Relaxed structures: Au5Sn

In Au5Sn, a fraction x of the Au atoms was replaced by Cu. Every composition used one cell of 6 atoms with 5 of these sites, and the atoms and the lattice relaxed.

Au5Sn (R32), relaxed in vdW-DF3-opt2 (Quantum ESPRESSO):
{"group": "R32", "cell": {"a": 5.13, "c": 14.533}, "sites": [["Au", "6c", 0, 0, 0.1707], ["Au", "9d", 0, 0.673, 0], ["Sn", "3b", 0, 0, 0.5]]}

Au5Sn (R32), relaxed in r2SCAN+SOC (our DFT code):
{"group": "R32", "cell": {"a": 5.111, "c": 14.494}, "sites": [["Au", "6c", 0, 0, 0.1704], ["Au", "9d", 0, 0.6722, 0], ["Sn", "3b", 0, 0, 0.5]]}

Au5Sn (R32), relaxed in HISS (our DFT code):
{"group": "R32", "cell": {"a": 5.09, "c": 14.665}, "sites": [["Au", "6c", 0, 0, 0.1694], ["Au", "9d", 0, 0.6696, 0], ["Sn", "3b", 0, 0, 0.5]]}

Cu2Au3Sn (P1), relaxed in PBEsol (VASP) (doubtful: the cells may differ in a second way, such as a distortion that only some of them made, so their differences needn't come from the stated change):
6
Lattice="2.6899 1.3875 4.1067 -2.7545 1.4232 4.1302 -0.0013 -2.9273 4.1497" pbc="T T T"
Cu 0.369 -0.025 2.064
Au -1.565 0.309 3.868
Cu 0.387 -1.487 4.136
Au 1.167 1.056 4.378
Sn -0.239 -0.297 6.531
Au -0.284 0.153 9.99

Cu2Au3Sn (P1), relaxed in LDA (our DFT code) (doubtful: the cells may differ in a second way, such as a distortion that only some of them made, so their differences needn't come from the stated change):
6
Lattice="2.6742 1.374 4.0584 -2.7289 1.4034 4.0774 -0.0013 -2.8988 4.1008" pbc="T T T"
Cu 0.378 -0.024 2.038
Au -1.546 0.297 3.811
Cu 0.387 -1.473 4.087
Au 1.165 1.047 4.333
Sn -0.242 -0.303 6.453
Au -0.282 0.153 9.869

Cu3Au2Sn (C2), relaxed in PBEsol (VASP) (doubtful: two programs disagree under PBEsol):
{"group": "C2", "cell": {"a": 8.784, "b": 4.619, "c": 5.292, "beta": 122.87}, "sites": [["Au", "4c", 0.1502, 0.8564, 0.9776], ["Cu", "2a", 0, 0.3473, 0], ["Cu", "4c", 0.1875, 0.9898, 0.5111], ["Sn", "2b", 0, 0.4603, 0.5]]}

Cu3Au2Sn (C2), relaxed in LDA (our DFT code):
{"group": "C2", "cell": {"a": 8.836, "b": 4.539, "c": 5.221, "beta": 123.46}, "sites": [["Au", "4c", 0.1467, 0.8593, 0.9713], ["Cu", "2a", 0, 0.3507, 0], ["Cu", "4c", 0.1921, 0.9904, 0.5124], ["Sn", "2b", 0, 0.4499, 0.5]]}

Cu3Au2Sn (C2), relaxed in vdW-DF3-opt2 (Quantum ESPRESSO):
{"group": "C2", "cell": {"a": 9.037, "b": 4.618, "c": 5.324, "beta": 123.58}, "sites": [["Au", "4c", 0.1459, 0.8603, 0.9702], ["Cu", "2a", 0, 0.3515, 0], ["Cu", "4c", 0.1926, 0.9896, 0.5129], ["Sn", "2b", 0, 0.4486, 0.5]]}

Cu3Au2Sn (C2), relaxed in r2SCAN+SOC (our DFT code):
{"group": "C2", "cell": {"a": 8.821, "b": 4.656, "c": 5.305, "beta": 122.83}, "sites": [["Au", "4c", 0.1499, 0.8531, 0.9757], ["Cu", "2a", 0, 0.3442, 0], ["Cu", "4c", 0.1876, 0.9944, 0.508], ["Sn", "2b", 0, 0.4608, 0.5]]}

Cu3Au2Sn (C2), relaxed in HSE06 (our DFT code):
{"group": "C2", "cell": {"a": 8.891, "b": 4.683, "c": 5.351, "beta": 122.79}, "sites": [["Au", "4c", 0.1512, 0.8533, 0.9781], ["Cu", "2a", 0, 0.3471, 0], ["Cu", "4c", 0.1852, 0.9928, 0.5053], ["Sn", "2b", 0, 0.4609, 0.5]]}

Cu3Au2Sn (C2), relaxed in HISS (our DFT code):
{"group": "C2", "cell": {"a": 8.865, "b": 4.683, "c": 5.337, "beta": 122.87}, "sites": [["Au", "4c", 0.1517, 0.8521, 0.9781], ["Cu", "2a", 0, 0.3471, 0], ["Cu", "4c", 0.1848, 0.9941, 0.5038], ["Sn", "2b", 0, 0.4605, 0.5]]}

Cu4AuSn (C2), relaxed in PBEsol (VASP):
{"group": "C2", "cell": {"a": 8.02, "b": 4.72, "c": 5.218, "beta": 121.79}, "sites": [["Au", "2a", 0, 0.3165, 0], ["Cu", "4c", 0.163, 0.8307, 0.0038], ["Cu", "4c", 0.1647, 0.0043, 0.507], ["Sn", "2b", 0, 0.5136, 0.5]]}

Cu4AuSn (C2), relaxed in LDA (our DFT code):
{"group": "C2", "cell": {"a": 7.917, "b": 4.67, "c": 5.16, "beta": 121.82}, "sites": [["Au", "2a", 0, 0.3156, 0], ["Cu", "4c", 0.1628, 0.83, 0.004], ["Cu", "4c", 0.1645, 0.0048, 0.5079], ["Sn", "2b", 0, 0.5148, 0.5]]}

Cu4AuSn (C2), relaxed in HISS (our DFT code):
{"group": "C2", "cell": {"a": 8.064, "b": 4.812, "c": 5.303, "beta": 122.31}, "sites": [["Au", "2a", 0, 0.3186, 0], ["Cu", "4c", 0.1614, 0.0045, 0.4982], ["Cu", "4c", 0.1634, 0.8281, 0.0032], ["Sn", "2b", 0, 0.5163, 0.5]]}

Cu5Sn (R32), relaxed in LDA (our DFT code):
{"group": "R32", "cell": {"a": 4.518, "c": 12.713}, "sites": [["Cu", "6c", 0, 0, 0.1688], ["Cu", "9d", 0, 0.6781, 0], ["Sn", "3b", 0, 0, 0.5]]}

Cu5Sn (R32), relaxed in vdW-DF3-opt2 (Quantum ESPRESSO):
{"group": "R32", "cell": {"a": 4.611, "c": 12.971}, "sites": [["Cu", "6c", 0, 0, 0.1688], ["Cu", "9d", 0, 0.6783, 0], ["Sn", "3b", 0, 0, 0.5]]}

Cu5Sn (R32), relaxed in r2SCAN+SOC (our DFT code):
{"group": "R32", "cell": {"a": 4.593, "c": 12.938}, "sites": [["Cu", "6c", 0, 0, 0.1681], ["Cu", "9d", 0, 0.6773, 0], ["Sn", "3b", 0, 0, 0.5]]}

Cu5Sn (R32), relaxed in HISS (our DFT code):
{"group": "R32", "cell": {"a": 4.63, "c": 13.121}, "sites": [["Cu", "6c", 0, 0, 0.1646], ["Cu", "9d", 0, 0.6725, 0], ["Sn", "3b", 0, 0, 0.5]]}
